Computed properties of Cu10AlIn (P-62m)

Cu10AlIn was built from Cu5Al (P-62m) by making a 1 + 1 superlattice of Al and In (0001) planes.

r2SCAN: meta-GGA DFT (VASP), gave the structure
MACE-MPA-0: machine-learned potential, relaxed for itself

Computing times, on virtual CPUs of a shared Intel Xeon server
Method | k-points | One run
r2SCAN (VASP) | 8×8×4 | not given
r2SCAN (GPAW) | 8×8×4 | 2.8 min on 8 CPUs
r2SCAN+rVV10 (VASP) | 8×8×4 | not given
mBEEF (VASP) | 8×8×4 | not given
MACE-MPA-0 | n/a | under 1 s on 1 CPU
One run is the wall time to compute the 12-atom cell from scratch, at fixed geometry with those k-points, plus any analysis of its bands, orbitals and charges, which differs between methods.

The density of states is a broadened average over interpolated bands, and can be 20% or more from the value at the Fermi level itself. The k-mesh alone can make changes of about 3% in the density of states, so its trend here is hardly resolved.

Formation energy (eV/atom): r2SCAN gives −0.050, MACE-MPA-0 gives −0.046
Volume per atom (Å³): r2SCAN gives 12.48, MACE-MPA-0 gives 12.93
Bulk modulus (GPa): MACE-MPA-0 gives 123
Density of states within 0.4 eV of E_F (states/eV per atom): r2SCAN gives 0.27

It has no band gap in r2SCAN, and the states at the Fermi level are mainly Cu d and Cu p.

At 0 K, MACE-MPA-0 finds no imaginary vibration in a supercell of 48 atoms.

The crystal is hexagonal (P-62m). Its primitive cell in POSCAR format:
Cu10AlIn
1.0
4.5093 0 0
-2.2547 3.9052 0
0 0 8.5027
In Al Cu
1 1 10
Direct
0 0 0
0 0 0.5
0.6667 0.3333 0
0.6667 0.3333 0.5
0.3333 0.6667 0
0.3333 0.6667 0.5
0.3431 0.3431 0.2577
0.3431 0.3431 0.7423
0 0.6569 0.2577
0 0.6569 0.7423
0.6569 0 0.2577
0.6569 0 0.7423